Relaxed structures: PbSnSeTe

Films of PbSnSeTe with (11-20) faces were cut to different thicknesses. Each has the bulk's composition, and bare surfaces. The in-plane lattice was held at the bulk's, and all atoms relaxed.

PbSnSeTe (R3m), relaxed in PBEsol (GPAW):
{"group": "R3m", "cell": {"a": 4.371, "c": 21.407}, "sites": [["Pb", "3a", 0, 0, 0.7549], ["Se", "3a", 0, 0, 0.5036], ["Sn", "3a", 0, 0, 0.2438], ["Te", "3a", 0, 0, 0.9977]]}
